Relaxed structures: WReS2Se2

In WReS2Se2, every W atom was replaced by Nb, Mo or Ta. Each began in the structure of WReS2Se2, and the atoms and the lattice relaxed within its symmetry.

WReS2Se2 (R3m), unstable to distortion according to a learned potential, relaxed in PBE+D3(BJ) (VASP):
{"group": "R3m", "cell": {"a": 3.188, "c": 37.415}, "sites": [["Re", "3a", 0, 0, 0.5053], ["S", "3a", 0, 0, 0.2873], ["S", "3a", 0, 0, 0.8782], ["Se", "3a", 0, 0, 0.3751], ["Se", "3a", 0, 0, 0.79], ["W", "3a", 0, 0, 0.9954]]}

NbReS2Se2 (R3m), unstable to distortion according to a learned potential, relaxed in PBE+D3(BJ) (VASP):
{"group": "R3m", "cell": {"a": 3.318, "c": 35.021}, "sites": [["Nb", "3a", 0, 0, 0.0044], ["Re", "3a", 0, 0, 0.4961], ["S", "3a", 0, 0, 0.1218], ["S", "3a", 0, 0, 0.715], ["Se", "3a", 0, 0, 0.2098], ["Se", "3a", 0, 0, 0.6217]]}

MoReS2Se2 (R3m), unstable to distortion according to a learned potential, relaxed in PBE+D3(BJ) (VASP):
{"group": "R3m", "cell": {"a": 3.186, "c": 37.111}, "sites": [["Mo", "3a", 0, 0, 0.9954], ["Re", "3a", 0, 0, 0.5051], ["S", "3a", 0, 0, 0.2874], ["S", "3a", 0, 0, 0.8785], ["Se", "3a", 0, 0, 0.3753], ["Se", "3a", 0, 0, 0.7896]]}

TaReS2Se2 (R3m), unstable to distortion according to a learned potential, relaxed in PBE+D3(BJ) (VASP):
{"group": "R3m", "cell": {"a": 3.325, "c": 35.229}, "sites": [["Re", "3a", 0, 0, 0.4961], ["S", "3a", 0, 0, 0.1222], ["S", "3a", 0, 0, 0.7146], ["Se", "3a", 0, 0, 0.2093], ["Se", "3a", 0, 0, 0.622], ["Ta", "3a", 0, 0, 0.0044]]}
